Hexagonal SmMn6Ge4Si2 from first principles

The starting structure is that of TbMn6Ge6 (P6/mmm), with Tb replaced by Sm, and the Ge on one of its sites replaced by Si.

VASP relaxed the atoms and the lattice in PBE, with PBE PAW potentials (Si, Mn_pv, Ge_d, Sm_3), a 520 eV cutoff, Gaussian smearing of 0.1 eV and 6×6×3 k-points along the computed cell's own vectors. The spins are collinear and spin–orbit coupling is left out, so no moment has an orbital part. An atom's moment is the part within a sphere round it, so the atoms' moments needn't add up to the cell's. In a test, such moments on V to Ni lay typically 0.2 to 0.4 μB from measured ordered moments. In a test, a search of spin orders like the one below ended with antiparallel spins for three in four known antiferromagnets, and with parallel ones for seven in eight ferromagnets.

Computing times, on virtual CPUs of a shared Intel Xeon server
Method | k-points | Work | Runs | Total CPU time
PBE (VASP) | 6×6×3 | 1 cell of 13 atoms, relaxed | 5 | 2.8 h
A total includes any relaxation, mostly from another method's geometry, and further runs for band edges, spin states, other properties or references, whose cells and meshes can differ.

The 4f electrons of Sm are frozen in the core, as in Sm³⁺, so no computed moment includes theirs. By Hund's rules the free ion has 0.71 μB, from spin and orbit together, and a crystal's field can lower that. The PBE formation energy is against the pure elements, each relaxed by the same method, and has no fitted corrections. In a test on known compounds, such values lay typically 0.05 eV per atom from measured enthalpies, and over 0.18 in one case of ten. It doesn't show whether the crystal is stable against other compounds.

Net spin moment of the 13-atom cell, without the 4f electrons of Sm: PBE gives 11.70 μB
Formation energy: PBE gives −0.301 eV/atom
Volume: PBE gives 14.39 Å³ per atom

In PBE the state given has parallel spins, and no gap or one of under 0.1 eV. Its spins started with sizes of 4 μB on Mn. The crystal was first relaxed from a start with parallel spins, and two other patterns of signs were then tried at that geometry. The first state is the one given. The nearest other had antiparallel spins that cancel, and lay 2 meV per atom of Mn above it. So small a difference leaves the true order open. The relaxation kept the symmetry of the atoms and their starting spins. Any distortions of under 0.02 Å were then averaged out.

The crystal is hexagonal (P6/mmm). Its 13-atom cell in JSON:
{"lattice_angstrom": [[5.1505, 0.0, 0.0], [-2.5753, 4.4605, 0.0], [0.0, 0.0, 8.1445]], "species": ["Si", "Si", "Mn", "Mn", "Mn", "Mn", "Mn", "Mn", "Ge", "Ge", "Ge", "Ge", "Sm"], "fractional": [[0.0, 0.0, 0.6505], [0.0, 0.0, 0.3495], [0.5, 0.0, 0.2529], [0.5, 0.5, 0.2529], [0.0, 0.5, 0.2529], [0.5, 0.0, 0.7471], [0.5, 0.5, 0.7471], [0.0, 0.5, 0.7471], [0.3333, 0.6667, 0.0], [0.6667, 0.3333, 0.0], [0.3333, 0.6667, 0.5], [0.6667, 0.3333, 0.5], [0.0, 0.0, 0.0]]}

Spin moments in μB, without the 4f electrons of Sm, in the same order of atoms:
PBE: −0.08 −0.08 2.10 2.10 2.10 2.10 2.10 2.10 −0.11 −0.11 −0.10 −0.10 −0.18